Relaxed structures: GeSi2O6

In GeSi2O6, a fraction x of the Si atoms was replaced by Hf. Every composition used one cell of 9 atoms with 2 of these sites, and the atoms and the lattice relaxed.

GeHf2O6 (C222), relaxed in PBEsol (VASP):
{"group": "C222", "cell": {"a": 5.993, "b": 10.049, "c": 6.48}, "sites": [["Ge", "2c", 0, 0.5, 0.5], ["Hf", "4k", 0.25, 0.25, 0.8249], ["O", "4g", 0, 0.2058, 0], ["O", "8l", 0.168, 0.4, 0.6553]]}
